Relaxed structures from a DFT study of interstitial Na in SiO2 (P3221)

They can include metastable forms and reference structures, such as a clean host or a free molecule. Learned potentials proposed many of the starting structures, and made any amorphous part.

A periodic cell (NaO48Si24, charge +1), relaxed in HSE06:
73
Lattice="-4.9196 -8.521 0 -9.8392 0 0 0 0 -10.8317" pbc="T T T"
Si -3.638 -6.272 -10.814
O -7.044 -5.873 -10.173
O -12.068 -5.845 -10.154
O -4.679 -2.17 -10.181
O -9.571 -1.774 -10.193
Na -4.767 -0.002 -9.97
O -9.576 -6.366 -9.654
O -7.175 -2.702 -9.698
O -2.14 -2.646 -9.687
O -4.637 -6.733 -9.638
Si -6.085 -6.455 -9.002
Si -11.058 -6.257 -8.985
Si -3.578 -2.461 -9.011
Si -8.572 -2.257 -9.025
O -11.405 -7.762 -8.461
O -6.692 -7.836 -8.437
O -9.145 -3.539 -8.257
O -3.98 -3.758 -8.184
O -3.589 -1.109 -8.096
O -8.346 -1.043 -7.999
O -6.006 -5.382 -7.807
O -11.056 -5.252 -7.754
Si -7.613 -8.518 -7.302
Si -12.363 -8.433 -7.311
Si -5.055 -4.297 -7.097
Si -10.038 -4.19 -7.09
O -8.622 -7.43 -6.675
O -13.315 -7.308 -6.672
O -5.951 -3.069 -6.581
O -10.952 -3.09 -6.381
O -6.52 -0.552 -6.159
O -1.788 -0.609 -6.13
O -9.083 -4.923 -6.029
O -4.246 -4.942 -5.868
Si -8.607 -6.351 -5.462
Si -13.492 -6.357 -5.378
Si -6.073 -1.927 -5.448
Si -1.21 -1.881 -5.329
O -7.114 -6.211 -4.885
O -12.074 -6.129 -4.661
O -4.653 -1.678 -4.736
O -9.595 -1.536 -4.728
O -4.681 -7.018 -4.321
O -9.576 -6.84 -4.271
O -7.146 -2.397 -4.347
O -2.189 -2.302 -4.125
Si -6.12 -6.648 -3.7
Si -10.997 -6.591 -3.56
Si -8.574 -2.173 -3.649
Si -3.681 -2.164 -3.546
O -9.154 -3.586 -3.142
O -4.15 -3.589 -2.971
O -6.701 -7.915 -2.894
O -11.439 -7.964 -2.84
O -5.994 -5.446 -2.645
O -10.878 -5.442 -2.433
O -8.415 -1.201 -2.367
O -3.701 -1.082 -2.336
Si -5.099 -4.342 -1.92
Si -9.977 -4.219 -1.914
Si -7.607 -8.515 -1.718
Si -7.454 -0.097 -1.706
O -6.138 -3.303 -1.253
O -10.92 -3.119 -1.214
O -13.275 -7.496 -1.003
O -8.503 -7.396 -0.933
O -4.2 -4.989 -0.755
O -8.914 -4.757 -0.816
O -6.503 -0.792 -0.565
O -1.776 -0.672 -0.573
Si -8.489 -6.054 -0.001
Si -6.156 -2.292 -0.027
Si -11.011 -2.056 -0.013

A periodic cell (NaO48Si24, net moment 1 μB), relaxed in HSE06:
73
Lattice="-4.9196 -8.521 0 -9.8392 0 0 0 0 -10.8317" pbc="T T T"
Si -3.685 -6.328 -10.816
Si -6.078 -2.252 -10.784
O -9.675 -1.862 -10.16
O -12.136 -5.901 -10.131
O -7.081 -5.835 -10.142
O -2.274 -3.047 -10.103
O -4.642 -2.127 -10.091
Na -9.633 -8.515 -9.819
O -4.715 -6.817 -9.679
O -9.621 -6.321 -9.682
O -7.2 -2.669 -9.714
Si -6.132 -6.483 -8.991
Si -11.088 -6.234 -8.982
Si -3.359 -2.406 -8.967
Si -8.601 -2.259 -9.037
O -6.813 -7.831 -8.439
O -11.415 -7.728 -8.428
O -3.921 -3.748 -8.199
O -9.09 -3.54 -8.205
O -8.382 -1.006 -8.048
O -3.872 -1.055 -7.922
O -5.942 -5.412 -7.811
O -11.046 -5.224 -7.753
Si -12.383 -8.435 -7.32
Si -2.791 -0.032 -7.285
Si -4.99 -4.287 -7.143
Si -10.027 -4.174 -7.069
O -8.621 -7.378 -6.634
O -13.344 -7.334 -6.646
O -5.94 -3.106 -6.597
O -10.924 -3.075 -6.346
O -6.538 -0.572 -6.188
O -1.8 -0.586 -6.126
O -9.099 -4.905 -5.982
O -4.212 -4.936 -5.878
Si -6.047 -1.941 -5.499
Si -13.488 -6.351 -5.371
Si -8.595 -6.326 -5.427
Si -1.207 -1.847 -5.325
O -7.1 -6.192 -4.857
O -4.643 -1.683 -4.758
O -12.049 -6.16 -4.68
O -9.597 -1.508 -4.691
O -7.121 -2.385 -4.391
O -4.666 -6.969 -4.273
O -9.549 -6.836 -4.226
O -2.189 -2.283 -4.128
Si -6.114 -6.609 -3.663
Si -8.537 -2.19 -3.673
Si -10.988 -6.596 -3.554
Si -3.681 -2.146 -3.553
O -9.046 -3.66 -3.242
O -4.136 -3.565 -2.949
O -11.435 -7.959 -2.824
O -6.677 -7.872 -2.837
O -6.028 -5.373 -2.647
O -10.875 -5.416 -2.46
O -8.344 -1.262 -2.361
O -3.712 -1.034 -2.374
Si -9.914 -4.21 -2.003
Si -5.096 -4.312 -1.898
Si -7.609 -8.512 -1.694
Si -7.425 -0.128 -1.686
O -10.768 -2.987 -1.444
O -6.086 -3.259 -1.197
O -13.292 -7.548 -1.006
O -8.503 -7.392 -0.908
O -8.906 -4.755 -0.858
O -4.222 -5.055 -0.783
O -1.808 -0.711 -0.562
O -6.459 -0.762 -0.534
Si -11.068 -2.155 -0.093
Si -8.507 -6.036 -0.003

A periodic cell (NaO48Si24, charge +1), relaxed in DD-RSH-CAM:
73
Lattice="-4.9196 -8.521 0 -9.8392 0 0 0 0 -10.8317" pbc="T T T"
Si -3.652 -6.301 -10.819
O -12.137 -5.864 -10.1
O -7.114 -5.881 -10.118
O -4.741 -2.158 -10.113
O -9.637 -1.793 -10.131
Na -4.802 -0.004 -9.965
O -7.24 -2.68 -9.754
O -4.703 -6.719 -9.701
O -9.639 -6.376 -9.723
O -2.21 -2.638 -9.74
Si -6.1 -6.428 -9.006
Si -11.071 -6.24 -8.996
Si -3.595 -2.429 -9.01
Si -8.583 -2.229 -9.022
O -6.675 -7.776 -8.383
O -11.386 -7.71 -8.419
O -9.114 -3.469 -8.194
O -3.549 -1.064 -8.152
O -3.964 -3.679 -8.132
O -8.298 -0.995 -8.066
O -5.946 -5.334 -7.865
O -11.002 -5.201 -7.818
Si -12.328 -8.439 -7.318
Si -2.667 -0.002 -7.312
Si -5.02 -4.296 -7.096
Si -10.002 -4.191 -7.091
O -8.58 -7.484 -6.628
O -13.265 -7.364 -6.622
O -5.912 -3.118 -6.517
O -10.895 -3.146 -6.312
O -1.772 -0.69 -6.201
O -6.494 -0.617 -6.224
O -9.067 -4.991 -6.092
O -4.219 -5.004 -5.924
Si -8.625 -6.383 -5.463
Si -13.508 -6.394 -5.375
Si -6.091 -1.95 -5.449
Si -1.224 -1.909 -5.334
O -7.178 -6.233 -4.826
O -4.727 -1.69 -4.678
O -9.662 -1.538 -4.673
O -12.144 -6.165 -4.599
O -4.748 -7.01 -4.371
O -7.217 -2.364 -4.409
O -9.65 -6.83 -4.33
O -2.255 -2.28 -4.184
Si -6.135 -6.62 -3.692
Si -8.591 -2.135 -3.651
Si -11.015 -6.569 -3.558
Si -3.702 -2.134 -3.544
O -9.131 -3.523 -3.087
O -4.134 -3.524 -2.909
O -11.413 -7.9 -2.776
O -6.683 -7.836 -2.822
O -5.941 -5.387 -2.714
O -10.839 -5.394 -2.497
O -8.365 -1.147 -2.415
O -3.66 -1.03 -2.382
Si -5.066 -4.34 -1.921
Si -9.943 -4.22 -1.915
Si -7.581 -8.511 -1.708
Si -7.42 -0.092 -1.701
O -6.082 -3.349 -1.189
O -10.862 -3.169 -1.156
O -13.225 -7.542 -0.939
O -8.464 -7.443 -0.876
O -8.896 -4.835 -0.87
O -4.175 -5.059 -0.82
O -6.482 -0.838 -0.609
O -1.759 -0.733 -0.627
Si -8.507 -6.087 -0.003
Si -6.167 -2.304 -0.017
Si -11.026 -2.084 -0.008

A periodic cell (NaO48Si24, net moment 1 μB), relaxed in DD-RSH-CAM:
73
Lattice="-4.9196 -8.521 0 -9.8392 0 0 0 0 -10.8317" pbc="T T T"
Si -3.7 -6.359 -10.826
Si -6.092 -2.275 -10.763
O -2.417 -2.959 -10.202
O -12.215 -5.901 -10.072
O -7.173 -5.847 -10.07
O -9.776 -1.902 -10.076
O -4.729 -2.113 -9.981
Na -9.713 -8.517 -9.781
O -4.797 -6.786 -9.759
O -9.703 -6.341 -9.752
O -7.289 -2.643 -9.787
Si -6.151 -6.455 -8.994
Si -11.114 -6.208 -8.993
Si -3.377 -2.386 -8.961
Si -8.629 -2.232 -9.032
O -6.769 -7.782 -8.382
O -11.409 -7.666 -8.385
O -3.904 -3.702 -8.166
O -9.048 -3.462 -8.122
O -8.338 -0.957 -8.12
O -3.805 -1.018 -7.997
O -5.889 -5.373 -7.865
O -11 -5.152 -7.836
Si -12.351 -8.444 -7.33
Si -2.731 -0.053 -7.299
Si -4.948 -4.297 -7.149
Si -9.993 -4.179 -7.07
O -8.565 -7.475 -6.574
O -13.295 -7.404 -6.588
O -5.874 -3.155 -6.538
O -6.494 -0.646 -6.276
O -10.858 -3.153 -6.246
O -1.762 -0.676 -6.188
O -9.087 -5.007 -6.068
O -4.173 -5.006 -5.944
Si -6.054 -1.968 -5.505
Si -13.51 -6.395 -5.371
Si -8.62 -6.382 -5.435
Si -1.209 -1.885 -5.319
O -7.184 -6.204 -4.792
O -4.715 -1.69 -4.694
O -12.132 -6.199 -4.608
O -9.653 -1.514 -4.629
O -7.195 -2.36 -4.474
O -4.748 -6.964 -4.341
O -9.634 -6.839 -4.295
O -2.246 -2.257 -4.175
Si -6.133 -6.559 -3.664
Si -8.543 -2.158 -3.677
Si -11.009 -6.572 -3.55
Si -3.69 -2.097 -3.547
O -9.019 -3.598 -3.186
O -4.108 -3.472 -2.874
O -6.652 -7.759 -2.757
O -11.405 -7.886 -2.743
O -5.959 -5.282 -2.744
O -10.836 -5.36 -2.532
O -8.275 -1.216 -2.413
O -3.651 -0.956 -2.429
Si -9.881 -4.207 -2
Si -5.046 -4.304 -1.9
Si -7.573 -8.484 -1.687
Si -7.379 -0.131 -1.674
O -10.72 -3.036 -1.371
O -6.015 -3.33 -1.105
O -13.235 -7.617 -0.919
O -8.469 -7.43 -0.855
O -4.175 -5.147 -0.884
O -8.9 -4.832 -0.902
O -6.422 -0.826 -0.583
O -1.761 -0.731 -0.627
Si -1.261 -2.159 -0.097
Si -8.538 -6.071 0.001
